Relaxed structures: SnPtS2Te2

In SnPtS2Te2, one Te atom in 8 (next to 1 Pt and 2 Sn) was replaced by As or Br. All runs used one cell of 24 atoms, in which the atoms and the lattice relaxed.

SnPtS2Te2 (Pm), relaxed in optPBE-vdW (VASP):
{"group": "Pm", "cell": {"a": 5.869, "b": 3.917, "c": 6.713, "beta": 91.23}, "sites": [["Pt", "1a", 0.0082, 0, 0.0005], ["S", "1a", 0.2572, 0, 0.3137], ["S", "1b", 0.2269, 0.5, 0.8596], ["Sn", "1b", 0.0359, 0.5, 0.5034], ["Te", "1a", 0.7234, 0, 0.6788], ["Te", "1b", 0.7484, 0.5, 0.144]]}

SnPtS2Te2 (Pm), relaxed in r2SCAN+rVV10 (our DFT code):
{"group": "Pm", "cell": {"a": 5.827, "b": 3.851, "c": 6.587, "beta": 91.11}, "sites": [["Pt", "1a", 0.0079, 0, 0.0005], ["S", "1a", 0.2547, 0, 0.3143], ["S", "1b", 0.2259, 0.5, 0.8582], ["Sn", "1b", 0.0361, 0.5, 0.5036], ["Te", "1a", 0.7256, 0, 0.6776], ["Te", "1b", 0.7499, 0.5, 0.1459]]}

SnPtS2Te2 (Pm), relaxed in HSE06+D3(BJ) (our DFT code):
{"group": "Pm", "cell": {"a": 5.507, "b": 3.811, "c": 6.509, "beta": 90.86}, "sites": [["Pt", "1a", 0.0109, 0, 0.0002], ["S", "1a", 0.2668, 0, 0.3159], ["S", "1b", 0.2353, 0.5, 0.8556], ["Sn", "1b", 0.0357, 0.5, 0.5031], ["Te", "1a", 0.7124, 0, 0.6791], ["Te", "1b", 0.7388, 0.5, 0.146]]}

As substituting for Te (next to 1 Pt and 2 Sn) in SnPtS2Te2 (Pm), 1 in 8, relaxed in r2SCAN+D3(BJ) (our DFT code):
24
Lattice="-5.7852 0 -6.5207 5.9993 0 -6.6985 -5.8923 -7.4974 0.0889" pbc="T T T"
Te -1.278 -1.855 -12.253
S 1.73 0 -11.066
S -4.253 -3.704 -11.05
Sn 0.399 -1.878 -9.927
Sn -5.493 -5.619 -9.839
Te -1.509 -3.781 -8.694
Te -1.517 0 -8.717
S 1.422 -1.865 -7.592
S -4.47 -5.633 -7.503
S -4.42 -1.883 -7.468
Pt 0.141 -3.742 -6.613
Pt -5.709 0 -6.569
Pt 0.116 0 -6.638
Pt -5.751 -3.756 -6.524
Te -1.385 -5.642 -5.644
Te -1.421 -1.878 -5.608
Te -7.313 -5.619 -5.519
S 1.611 0 -4.626
S -4.36 -3.793 -4.44
Sn 0.258 -1.775 -3.278
Sn -5.634 -5.722 -3.189
Te -1.616 -3.716 -2.085
As -1.378 0 -2.039
S -4.527 -5.615 -0.859

As substituting for Te (next to 1 Pt and 2 Sn) in SnPtS2Te2 (Pm), 1 in 8, relaxed in rVV10 (our DFT code) (doubtful: it relaxed to a cell whose proportions differ from the given one's by over 8%):
24
Lattice="-5.4949 0 -6.8055 5.5168 0 -6.83 -5.5059 -7.8622 0.0122" pbc="T T T"
Te -1.453 -1.952 -12.65
S -4.029 -3.882 -11.507
S 1.588 0 -11.462
Sn -5.264 -5.895 -10.219
Sn 0.242 -1.967 -10.231
Te -1.609 -3.926 -8.96
Te -1.597 0 -8.982
S -4.157 -5.914 -7.81
S -4.155 -1.968 -7.779
S 1.349 -1.948 -7.823
Pt -5.43 0 -6.856
Pt -5.446 -3.942 -6.799
Pt 0.06 -3.92 -6.811
Pt 0.052 0 -6.838
Te -6.997 -5.898 -5.794
Te -1.463 -5.911 -5.833
Te -1.491 -1.964 -5.807
S 1.533 0 -4.776
S -4.04 -3.98 -4.69
Sn 0.121 -1.86 -3.355
Sn -5.385 -6.003 -3.343
Te -1.62 -3.936 -2.142
As -1.438 0 -2.076
S -4.166 -5.894 -0.961

As substituting for Te (next to 1 Pt and 2 Sn) in SnPtS2Te2 (Pm), 1 in 8, relaxed in optPBE-vdW (VASP):
24
Lattice="-5.8466 0 -6.631 6.094 0 -6.8393 -5.9703 -7.6283 0.1042" pbc="T T T"
Te -1.27 -1.889 -12.498
S 1.789 0 -11.273
S -4.275 -3.77 -11.247
Sn 0.429 -1.909 -10.117
Sn -5.542 -5.719 -10.013
Te -1.527 0 -8.875
Te -1.522 -3.849 -8.848
S 1.457 -1.898 -7.726
S -4.513 -5.73 -7.622
S -4.462 -1.912 -7.581
Pt 0.132 0 -6.768
Pt 0.159 -3.808 -6.737
Pt -5.774 0 -6.686
Pt -5.811 -3.82 -6.633
Te -1.394 -5.739 -5.763
Te -1.428 -1.913 -5.729
Te -7.398 -5.715 -5.625
S 1.658 0 -4.725
S -4.399 -3.858 -4.512
Sn 0.277 -1.807 -3.347
Sn -5.694 -5.821 -3.243
Te -1.646 -3.779 -2.113
As -1.396 0 -2.073
S -4.586 -5.717 -0.846

Br substituting for Te (next to 1 Pt and 2 Sn) in SnPtS2Te2 (Pm), 1 in 8, relaxed in r2SCAN+D3(BJ) (our DFT code):
24
Lattice="-5.7559 0 -6.5062 5.8933 0 -6.6154 -5.8246 -7.6675 0.0546" pbc="T T T"
Te -1.336 -1.894 -12.155
S 1.587 0 -11.123
S -4.193 -3.863 -11.03
Sn -5.53 -5.756 -9.757
Sn 0.295 -1.912 -9.812
Te -1.524 -3.873 -8.642
Te -1.531 0 -8.638
S -4.435 -1.916 -7.47
S 1.388 -1.908 -7.5
S -4.436 -5.76 -7.446
Pt 0.107 -3.834 -6.551
Pt -5.718 -3.834 -6.497
Pt -5.694 0 -6.501
Pt 0.104 0 -6.539
Te -1.405 -5.773 -5.594
Te -1.409 -1.902 -5.55
Te -7.233 -5.765 -5.495
S -4.262 -3.804 -4.469
S 1.486 0 -4.451
Sn 0.312 -2.001 -3.278
Sn -5.513 -5.667 -3.223
Br -1.562 0 -2.199
Te -1.593 -3.794 -2.081
S -4.503 -5.752 -0.91

Br substituting for Te (next to 1 Pt and 2 Sn) in SnPtS2Te2 (Pm), 1 in 8, relaxed in rVV10 (our DFT code):
24
Lattice="-5.5742 0 -6.7043 5.7089 0 -6.8183 -5.6416 -7.8893 0.057" pbc="T T T"
Te -1.357 -1.949 -12.536
S 1.613 0 -11.509
S -3.979 -3.963 -11.391
Sn -5.351 -5.917 -10.052
Sn 0.291 -1.973 -10.109
Te -1.546 -3.985 -8.898
Te -1.545 0 -8.895
S -4.233 -1.976 -7.685
S 1.399 -1.974 -7.702
S -4.243 -5.915 -7.645
Pt -5.543 -3.948 -6.691
Pt 0.099 -3.941 -6.748
Pt -5.502 0 -6.687
Pt 0.101 0 -6.73
Te -1.425 -5.941 -5.775
Te -7.084 -5.935 -5.675
Te -1.443 -1.954 -5.732
S -4.047 -3.926 -4.63
S 1.512 0 -4.61
Sn 0.314 -2.059 -3.383
Sn -5.328 -5.83 -3.326
Br -1.588 0 -2.233
Te -1.614 -3.905 -2.137
S -4.301 -5.913 -0.924

Br substituting for Te (next to 1 Pt and 2 Sn) in SnPtS2Te2 (Pm), 1 in 8, relaxed in optPBE-vdW (VASP):
24
Lattice="-5.7933 0 -6.6219 5.9541 0 -6.753 -5.8737 -7.8158 0.0655" pbc="T T T"
Te -1.336 -1.932 -12.404
S 1.629 0 -11.368
S -4.191 -3.936 -11.245
Sn 0.314 -1.951 -9.999
Sn -5.56 -5.865 -9.934
Te -1.534 -3.944 -8.8
Te -1.536 0 -8.796
S -4.454 -5.865 -7.556
S -4.45 -1.955 -7.589
S 1.42 -1.951 -7.622
Pt 0.117 -3.907 -6.676
Pt 0.118 0 -6.661
Pt -5.756 -3.909 -6.611
Pt -5.732 0 -6.614
Te -1.417 -5.884 -5.716
Te -1.425 -1.938 -5.676
Te -7.299 -5.878 -5.61
S -4.271 -3.879 -4.558
S 1.52 0 -4.548
Sn -5.549 -5.77 -3.279
Sn 0.324 -2.046 -3.345
Br -1.594 0 -2.222
Te -1.614 -3.872 -2.113
S -4.531 -5.861 -0.901

Br substituting for Te (next to 1 Pt and 2 Sn) in SnPtS2Te2 (Pm), 1 in 8, relaxed in r2SCAN+rVV10 (our DFT code):
24
Lattice="-5.77 0 -6.5109 5.9055 0 -6.6182 -5.8377 -7.6714 0.0537" pbc="T T T"
Te -1.34 -1.896 -12.161
S 1.585 0 -11.135
S -4.205 -3.865 -11.041
Sn -5.544 -5.758 -9.764
Sn 0.294 -1.913 -9.818
Te -1.528 -3.876 -8.646
Te -1.533 0 -8.642
S -4.447 -1.918 -7.473
S 1.389 -1.909 -7.503
S -4.449 -5.763 -7.449
Pt 0.105 -3.835 -6.555
Pt -5.733 -3.836 -6.501
Pt -5.711 0 -6.507
Pt 0.102 0 -6.543
Te -1.408 -5.775 -5.597
Te -1.412 -1.904 -5.554
Te -7.249 -5.768 -5.5
S -4.273 -3.806 -4.476
S 1.488 0 -4.458
Sn 0.313 -2.002 -3.28
Sn -5.524 -5.669 -3.227
Br -1.561 0 -2.193
Te -1.596 -3.796 -2.081
S -4.514 -5.753 -0.909

Br substituting for Te (next to 1 Pt and 2 Sn) in SnPtS2Te2 (Pm), 1 in 8, relaxed in HSE06+D3(BJ) (our DFT code):
24
Lattice="-5.4602 0 -6.444 5.5891 0 -6.5509 -5.5247 -7.5854 0.0535" pbc="T T T"
Te -1.313 -1.867 -12.034
S 1.617 0 -10.966
S -3.921 -3.813 -10.912
Sn -5.225 -5.702 -9.669
Sn 0.299 -1.883 -9.722
Te -1.511 0 -8.555
Te -1.513 -3.822 -8.549
S -4.158 -5.697 -7.377
S -4.166 -1.888 -7.412
S 1.367 -1.888 -7.431
Pt 0.119 -3.795 -6.489
Pt 0.112 0 -6.477
Pt -5.405 -3.79 -6.436
Pt -5.38 0 -6.444
Te -6.923 -5.696 -5.461
Te -1.378 -5.718 -5.536
Te -1.398 -1.89 -5.514
S -3.985 -3.772 -4.415
S 1.453 0 -4.39
Sn -5.255 -5.613 -3.188
Sn 0.27 -1.973 -3.241
Br -1.596 0 -2.221
Te -1.578 -3.764 -2.052
S -4.231 -5.698 -0.915
